Cu2CdSiS2Te2 (C2)

This crystal was modelled from Cu2CdSiS2Se2 (C2) by replacing Se by Te.

How was it computed?
We optimised the atoms and lattice with plane-wave HSE06 in our DFT code, keeping the symmetry. For comparison we relaxed it with r2SCAN (our DFT code) and the machine-learned potential MACE-MPA-0.

Computing times, on virtual CPUs of a shared AMD EPYC server
Method | k-points | One run
HSE06 (our DFT code) | 3×3×3 | 2.4 min on 1 CPU
r2SCAN (our DFT code) | 5×5×5 | 2.4 min on 1 CPU
MS2 (VASP) | 5×5×5 | not given
MACE-MPA-0 | n/a | under 1 s on 1 CPU
One run is the wall time to compute the 8-atom cell from scratch, at fixed geometry with those k-points, plus any analysis of its bands, orbitals and charges, which differs between methods. Semilocal runs correct the energies, forces and stresses of HSE06 (our DFT code) for a coarse k-mesh, and a single run's time leaves them out.

Spin-orbit coupling is left out of the properties listed below, though the crystal holds Te. The formation energy's elemental references include the S8 molecule. The HSE06 k-mesh is coarse, which can put its gap about 0.05 eV off.

Where are the atoms?
The crystal is monoclinic, C2 (No. 5), with a = 12.363 Å, b = 5.823 Å, c = 5.809 Å, β = 115.8°. Its sites are Si 2b (0, 0.037, 1/2); S 4c (0.1225, 0.230, 0.400); Cu 4c (0.2502, 0.493, 0.699); Te 4c (0.3621, 0.284, 0.140); Cd 2a (0, 0.479, 0).

What does the calculation predict?
Property | Method and value
Band gap (eV) | HSE06 gives 1.66, r2SCAN gives 0.98
Formation energy (eV/atom) | HSE06 gives −0.454, r2SCAN gives −0.408, MACE-MPA-0 gives −0.322
Volume per atom (Å³) | HSE06 gives 23.53, r2SCAN gives 23.22, MACE-MPA-0 gives 24.08
Bulk modulus (GPa) | MACE-MPA-0 gives 52
Harmonic-mean electron mass (m_e) | r2SCAN gives 0.149
Harmonic-mean hole mass (m_e) | r2SCAN gives 0.30

In HSE06 the gap is direct. Local-orbital LDA in the program GPAW disagrees on the band gap, giving 0.45 eV. WC in the program GPAW disagrees on the band gap, giving 0.55 eV.

What is known of its stability?
At 0 K, HSE06 finds no imaginary vibration at the zone centre.